Crystal record: TiAlN2 (Pmmn)

This crystal was derived from ScAlN2 (Pmmn; itself made from ScN by substitution) by replacing Sc by Ti.

VASP relaxed the cell in PBEsol, with PBE PAW potentials (N, Al, Ti_sv), a 520 eV cutoff, Gaussian smearing of 0.1 eV. A copy was also relaxed with the machine-learned potential MACE-MPA-0.

Computing times, on virtual CPUs of a shared server
Method | k-points | One run
PBEsol (VASP) | 13×9×6 | 2.3 min on 1 CPU
MACE-MPA-0 | n/a | under 1 s on 1 CPU
One run is the wall time to compute the 8-atom cell from scratch, at fixed geometry with those k-points, plus any analysis of its bands, orbitals and charges, which differs between methods.

The density of states is a broadened average over interpolated bands, and can be 20% or more from the value at the Fermi level itself.

Property | PBEsol | MACE-MPA-0
Formation energy (eV/atom) | −1.589 | −1.426
Volume per atom (Å³) | 8.85 | 9.12
Bulk modulus (GPa) | n/a | 247
Density of states at E_F (states/eV per atom) | 0.26 | n/a

It has no band gap in PBEsol, and the states at the Fermi level are mainly Ti d.

A sample of this composition has been made, with a cell that fits Fm-3m (Rafaja et al., 2011).

At 0 K, MACE-MPA-0 finds no imaginary vibration in a supercell of 32 atoms.

Orthorhombic, Pmmn (No. 59, origin choice 1), with a = 2.908 Å, b = 4.110 Å, c = 5.923 Å
N 2b (1/2, 0, 0.143), 2b (0, 1/2, 0.384)
Al 2a (0, 0, 0.383)
Ti 2a (0, 0, 0.884)